Computed properties of AgPd5Al (P1)

AgPd5Al was modelled from Ag6Al (R-3) by replacing 83.3% of the Ag by Pd in an ordered pattern.

Method
Structure relaxed by r2SCAN in the program VASP. Relaxed separately: PBEsol (VASP).

Computing times, on virtual CPUs of a shared Intel Xeon server
Method | k-points | One run
r2SCAN (VASP) | 8×8×8 | not given
r2SCAN (GPAW) | 8×8×8 | 7.4 min on 8 CPUs
PBEsol (VASP) | 8×8×8 | not given
r2SCAN-L (VASP) | 8×8×8 | not given
One run is the wall time to compute the 7-atom cell from scratch, at fixed geometry with those k-points, plus any analysis of its bands, orbitals and charges, which differs between methods.

The density of states is a broadened average over interpolated bands, and can be 20% or more from the value at the Fermi level itself.

Structure
data_AgPd5Al
_symmetry_space_group_name_H-M 'P1'
_symmetry_Int_Tables_number 1
_cell_length_a 4.752
_cell_length_b 4.791
_cell_length_c 4.843
_cell_angle_alpha 99.49
_cell_angle_beta 98.85
_cell_angle_gamma 99.81
loop_
_atom_site_label
_atom_site_fract_x
_atom_site_fract_y
_atom_site_fract_z
Al1 0.9917 0.9821 0.9955
Pd1 0.2829 0.5694 0.1425
Pd2 0.7229 0.4321 0.863
Pd3 0.5699 0.1405 0.2774
Pd4 0.4303 0.8635 0.7207
Ag1 0.1454 0.2894 0.5721
Pd5 0.8568 0.723 0.4289

Properties
Property | Method and value
Formation energy (eV/atom) | r2SCAN gives −0.356, PBEsol gives −0.357
Volume per atom (Å³) | r2SCAN gives 15.04, PBEsol gives 14.66
Density of states within 0.4 eV of E_F (states/eV per atom) | r2SCAN gives 0.62, PBEsol gives 0.68

It has no band gap in r2SCAN, and the states at the Fermi level are mainly Pd d. The machine-learned potential SevenNet-0 has no result, as it relaxes the crystal to another structure.

Stability
Its r2SCAN energy of mixing from Ag6Al and Pd6Al in the R-3 structure is −33 meV/atom.